Relaxed structures: SrCo2Zn3

One point defect at a time was put into SrCo2Zn3: Co vacancy; Sr vacancy. The perfect cell has 36 atoms. Its lattice was held, and the atoms relaxed.

SrCo2Zn3 (P6/mmm), spin-polarized, relaxed in r2SCAN:
{"group": "P6/mmm", "cell": {"a": 5.461, "c": 3.86}, "sites": [["Co", "2c", "1/3", "2/3", 0], ["Sr", "1a", 0, 0, 0], ["Zn", "3g", 0, 0.5, 0.5]]}

SrCo2Zn3 (P6/mmm), spin-polarized, relaxed in PBEsol:
{"group": "P6/mmm", "cell": {"a": 5.352, "c": 3.85}, "sites": [["Co", "2c", "1/3", "2/3", 0], ["Sr", "1a", 0, 0, 0], ["Zn", "3g", 0, 0.5, 0.5]]}

SrCo2Zn3 (P6/mmm), spin-polarized, relaxed in r2SCAN+rVV10:
{"group": "P6/mmm", "cell": {"a": 5.422, "c": 3.852}, "sites": [["Co", "2c", "1/3", "2/3", 0], ["Sr", "1a", 0, 0, 0], ["Zn", "3g", 0, 0.5, 0.5]]}

A neutral Co vacancy in SrCo2Zn3 (P6/mmm), 36-atom cell, spin-polarized, relaxed in r2SCAN:
{"group": "R32", "cell": {"a": 9.459, "c": 23.161}, "sites": [["Co", "3a", 0, 0, 0], ["Co", "6c", 0, 0, 0.1668], ["Co", "6c", 0, 0, 0.34], ["Co", "9d", 0, 0.3284, 0], ["Co", "9e", 0, 0.3524, 0.5], ["Sr", "9d", 0, 0.6621, 0], ["Sr", "9e", 0, 0.6791, 0.5], ["Zn", "18f", 0.001, 0.1704, 0.5808], ["Zn", "18f", 0.0031, 0.164, 0.749], ["Zn", "18f", 0.0039, 0.166, 0.9161]]}

A neutral Co vacancy in SrCo2Zn3 (P6/mmm), 36-atom cell, spin-polarized, relaxed in PBEsol (doubtful):
{"group": "R32", "cell": {"a": 9.27, "c": 23.102}, "sites": [["Co", "3b", 0, 0, 0.5], ["Co", "6c", 0, 0, 0.1623], ["Co", "6c", 0, 0, 0.3326], ["Co", "9d", 0, 0.3492, 0], ["Co", "9e", 0, 0.3285, 0.5], ["Sr", "9d", 0, 0.6748, 0], ["Sr", "9e", 0, 0.6653, 0.5], ["Zn", "18f", 0, 0.1708, 0.0819], ["Zn", "18f", 0.0022, 0.1658, 0.2487], ["Zn", "18f", 0.0023, 0.1662, 0.4164]]}

A neutral Co vacancy in SrCo2Zn3 (P6/mmm), 36-atom cell, spin-polarized, relaxed in r2SCAN+rVV10:
{"group": "R32", "cell": {"a": 9.392, "c": 23.111}, "sites": [["Co", "3a", 0, 0, 0], ["Co", "6c", 0, 0, 0.1668], ["Co", "6c", 0, 0, 0.3396], ["Co", "9d", 0, 0.3288, 0], ["Co", "9e", 0, 0.3523, 0.5], ["Sr", "9d", 0, 0.6624, 0], ["Sr", "9e", 0, 0.679, 0.5], ["Zn", "18f", 0.0008, 0.1699, 0.5806], ["Zn", "18f", 0.0029, 0.1641, 0.7489], ["Zn", "18f", 0.0038, 0.166, 0.9162]]}

A neutral Sr vacancy in SrCo2Zn3 (P6/mmm), 36-atom cell, spin-polarized, relaxed in r2SCAN:
{"group": "C2/m", "cell": {"a": 16.378, "b": 9.459, "c": 9.457, "beta": 125.25}, "sites": [["Co", "4g", 0, 0.314, 0], ["Co", "4h", 0, 0.1761, 0.5], ["Co", "8j", 0.1571, 0.1574, 0.3141], ["Co", "8j", 0.1618, 0.3384, 0.8236], ["Sr", "2d", 0, 0.5, 0.5], ["Sr", "4i", 0.1599, 0, 0.84], ["Sr", "4i", 0.168, 0.5, 0.3321], ["Zn", "4i", 0.0792, 0.5, 0.9207], ["Zn", "4i", 0.0812, 0, 0.4211], ["Zn", "4i", 0.2495, 0, 0.2495], ["Zn", "8j", 0, 0.2496, 0.7504], ["Zn", "8j", 0.1701, 0.2513, 0.0811], ["Zn", "8j", 0.1707, 0.25, 0.5792]]}

A neutral Sr vacancy in SrCo2Zn3 (P6/mmm), 36-atom cell, spin-polarized, relaxed in PBEsol (doubtful):
{"group": "R-3m", "cell": {"a": 9.27, "c": 23.102}, "sites": [["Co", "18f", 0, 0.3209, 0], ["Co", "18g", 0, 0.3288, 0.5], ["Sr", "3b", 0, 0, 0.5], ["Sr", "6c", 0, 0, 0.1618], ["Sr", "6c", 0, 0, 0.3329], ["Zn", "18h", 0.0006, 0.5003, 0.5823], ["Zn", "18h", 0.001, 0.5005, 0.9185], ["Zn", "18h", 0.0029, 0.5014, 0.7499]]}

A neutral Sr vacancy in SrCo2Zn3 (P6/mmm), 36-atom cell, spin-polarized, relaxed in r2SCAN+rVV10:
{"group": "C2/m", "cell": {"a": 16.267, "b": 9.392, "c": 9.421, "beta": 125.14}, "sites": [["Co", "4g", 0, 0.3124, 0], ["Co", "4h", 0, 0.1759, 0.5], ["Co", "8j", 0.1563, 0.1569, 0], ["Co", "8j", 0.1618, 0.3386, 0.5001], ["Sr", "2d", 0, 0.5, 0.5], ["Sr", "4i", 0.1604, 0, 0.4811], ["Sr", "4i", 0.168, 0.5, 0.004], ["Zn", "4i", 0.0789, 0.5, 0.2371], ["Zn", "4i", 0.0811, 0, 0.7411], ["Zn", "4i", 0.2493, 0, 0.2493], ["Zn", "8j", 0.0002, 0.2495, 0.2499], ["Zn", "8j", 0.1702, 0.2512, 0.2596], ["Zn", "8j", 0.1708, 0.2501, 0.7625]]}
